Relaxed structures: PtNi3Si4

In PtNi3Si4, every Si atom was replaced by Al or Ge. Each began in the structure of PtNi3Si4, and the atoms and the lattice relaxed within its symmetry.

PtNi3Ge4 (Pm), held on the lattice of PtNi3Si4, relaxed in PBEsol:
{"group": "Pm", "cell": {"a": 5.213, "b": 3.417, "c": 5.66, "beta": 90.24}, "sites": [["Ge", "1a", 0.1785, 0, 0.3916], ["Ge", "1a", 0.6873, 0, 0.0998], ["Ge", "1b", 0.3056, 0.5, 0.9271], ["Ge", "1b", 0.8374, 0.5, 0.5817], ["Ni", "1a", 0.0076, 0, 0.8191], ["Ni", "1b", 0.4929, 0.5, 0.311], ["Ni", "1b", 0.9826, 0.5, 0.1859], ["Pt", "1a", 0.5081, 0, 0.6838]]}
